Relaxed structures: GeSi6

In GeSi6, one Ge atom in 6 (site 2 of 2) was replaced by As or Sb. All runs used one cell of 42 atoms, in which the atoms and the lattice relaxed.

As substituting for Ge (site 2 of 2) in GeSi6 (Cm), 1 in 6, relaxed in r2SCAN (VASP):
42
Lattice="0 -6.7029 -0.0019 -5.7939 3.3514 0.0009 0 2.2282 -22.0562" pbc="T T T"
Si -1.93 -3.36 -21.213
Si -3.863 -0.006 -21.211
Si -0.001 -0.009 -21.212
Si -3.863 -2.241 -20.447
Si 0 -2.24 -20.444
Si -1.932 1.111 -20.443
Si -3.863 -2.24 -18.09
Si 0 -2.241 -18.09
Si -1.932 1.11 -18.089
Si 0 -4.473 -17.321
Si -1.931 -1.122 -17.32
Si -3.863 2.229 -17.317
Si 0 -4.475 -14.968
Si -1.932 -1.123 -14.967
Si -3.863 2.229 -14.96
Si -1.929 -3.354 -14.2
Si -3.863 -0.007 -14.2
Si -0.002 -0.003 -14.199
Si -1.928 -3.355 -11.844
Si -3.863 -0.01 -11.842
Si -0.004 -0.003 -11.844
Si -3.863 -2.248 -11.084
Si -5.785 1.119 -11.084
Si -1.941 1.119 -11.084
Si -3.863 -2.205 -8.742
Si -0.02 -2.25 -8.747
Si -1.911 1.102 -8.746
Ge -0.005 -4.468 -7.87
Ge -1.926 -1.116 -7.869
As -3.863 2.236 -7.901
Si -0.001 -4.471 -5.482
Si -1.93 -1.119 -5.481
Si -3.863 2.235 -5.453
Si -1.925 -3.347 -4.725
Si -3.863 -0.008 -4.728
Si -0.006 0.004 -4.724
Si -1.937 -3.356 -2.378
Si -3.863 0.006 -2.377
Si -5.789 3.347 -2.376
Ge -3.863 -2.231 -1.56
Ge -0.003 -2.235 -1.558
Ge -1.929 1.116 -1.557

As substituting for Ge (site 2 of 2) in GeSi6 (Cm), 1 in 6, relaxed in PBEsol (VASP) (doubtful: it relaxed to a cell whose proportions differ from the given one's by over 8%):
42
Lattice="0 -6.7005 -0.0019 -5.7888 3.3503 0.001 0 2.2272 -22.0257" pbc="T T T"
Si -1.928 -3.359 -21.181
Si -3.859 -0.006 -21.179
Si -0.001 -0.009 -21.18
Si -3.859 -2.239 -20.419
Si 0 -2.239 -20.414
Si -1.93 1.112 -20.413
Si -3.859 -2.24 -18.063
Si 0.001 -2.24 -18.062
Si -1.93 1.11 -18.061
Si 0 -4.471 -17.298
Si -1.93 -1.121 -17.297
Si -3.859 2.229 -17.292
Si 0 -4.474 -14.947
Si -1.93 -1.123 -14.946
Si -3.859 2.228 -14.937
Si -1.927 -3.352 -14.183
Si -3.859 -0.007 -14.183
Si -0.003 -0.002 -14.182
Si -1.924 -3.354 -11.83
Si -3.859 -0.013 -11.828
Si -0.005 -0.003 -11.829
Si -3.859 -2.25 -11.074
Si -5.778 1.119 -11.074
Si -1.94 1.119 -11.074
Si -0.021 -2.25 -8.738
Si -3.859 -2.204 -8.733
Si -1.909 1.1 -8.737
Ge -0.005 -4.467 -7.858
Ge -1.924 -1.117 -7.857
As -3.859 2.235 -7.889
Si -0.001 -4.47 -5.473
Si -1.928 -1.12 -5.472
Si -3.859 2.233 -5.446
Si -1.923 -3.346 -4.718
Si -3.859 -0.009 -4.721
Si -0.007 0.004 -4.717
Si -1.936 -3.355 -2.372
Si -3.859 0.008 -2.372
Si -5.783 3.346 -2.37
Ge -3.859 -2.228 -1.556
Ge -0.004 -2.234 -1.554
Ge -1.926 1.117 -1.553

Sb substituting for Ge (site 2 of 2) in GeSi6 (Cm), 1 in 6, relaxed in r2SCAN (VASP):
42
Lattice="0 -6.7298 -0.0038 -5.8149 3.3649 0.0019 0 2.2307 -22.1414" pbc="T T T"
Si -1.941 -3.377 -21.277
Si -3.877 -0.014 -21.274
Si -5.813 3.352 -21.273
Si -3.877 -2.254 -20.513
Si 0 -2.255 -20.518
Si -1.938 1.11 -20.516
Si -3.877 -2.253 -18.157
Si -0.001 -2.256 -18.162
Si -1.937 1.109 -18.16
Si -0.001 -4.496 -17.395
Si -1.938 -1.131 -17.393
Si -3.877 2.232 -17.4
Si 0 -4.498 -15.04
Si -1.938 -1.133 -15.038
Si -3.877 2.232 -15.046
Si -1.943 -3.376 -14.284
Si -3.877 -0.005 -14.284
Si -5.811 3.354 -14.28
Si -1.943 -3.378 -11.929
Si -3.877 -0.004 -11.926
Si -5.81 3.352 -11.925
Si -0.008 -2.255 -11.178
Si -3.877 -2.243 -11.178
Si -1.931 1.109 -11.176
Si -0.127 -2.323 -8.842
Si -3.877 -2.098 -8.837
Si -1.811 1.042 -8.84
Ge -0.002 -4.489 -7.9
Ge -1.936 -1.124 -7.898
Sb -3.877 2.24 -7.924
Si -0.001 -4.489 -5.491
Si -1.938 -1.124 -5.489
Si -3.877 2.244 -5.327
Si -1.916 -3.35 -4.698
Si -3.877 -0.026 -4.7
Si -0.022 0.014 -4.696
Si -1.932 -3.362 -2.35
Si -3.877 -0.006 -2.348
Si -0.006 0.003 -2.349
Ge -3.877 -2.246 -1.539
Ge -5.811 1.125 -1.535
Ge -1.942 1.125 -1.535

Sb substituting for Ge (site 2 of 2) in GeSi6 (Cm), 1 in 6, relaxed in PBEsol (VASP) (doubtful: it relaxed to a cell whose proportions differ from the given one's by over 8%):
42
Lattice="0 -6.7252 -0.0037 -5.8093 3.3626 0.0019 0 2.2294 -22.1125" pbc="T T T"
Si -1.939 -3.375 -21.247
Si -3.873 -0.014 -21.245
Si -5.807 3.35 -21.244
Si -3.873 -2.252 -20.485
Si -0.001 -2.253 -20.49
Si -1.936 1.11 -20.488
Si -3.873 -2.251 -18.131
Si -0.001 -2.254 -18.137
Si -1.935 1.108 -18.135
Si -0.001 -4.492 -17.372
Si -1.936 -1.13 -17.371
Si -3.873 2.231 -17.379
Si 0 -4.494 -15.02
Si -1.936 -1.132 -15.018
Si -3.873 2.231 -15.027
Si -1.941 -3.373 -14.268
Si -3.873 -0.005 -14.268
Si -5.805 3.352 -14.265
Si -1.94 -3.375 -11.916
Si -3.873 -0.005 -11.912
Si -5.805 3.35 -11.912
Si -0.006 -2.253 -11.169
Si -3.873 -2.243 -11.168
Si -1.93 1.11 -11.167
Si -0.129 -2.323 -8.834
Si -3.873 -2.094 -8.83
Si -1.808 1.039 -8.832
Ge -0.002 -4.487 -7.886
Ge -1.934 -1.124 -7.884
Sb -3.873 2.238 -7.913
Si -0.001 -4.486 -5.483
Si -1.936 -1.124 -5.482
Si -3.873 2.242 -5.318
Si -1.913 -3.348 -4.691
Si -3.873 -0.028 -4.693
Si -0.024 0.015 -4.689
Si -1.931 -3.36 -2.345
Si -3.873 -0.005 -2.343
Si -0.006 0.003 -2.343
Ge -3.873 -2.244 -1.535
Ge -5.805 1.125 -1.531
Ge -1.94 1.125 -1.531
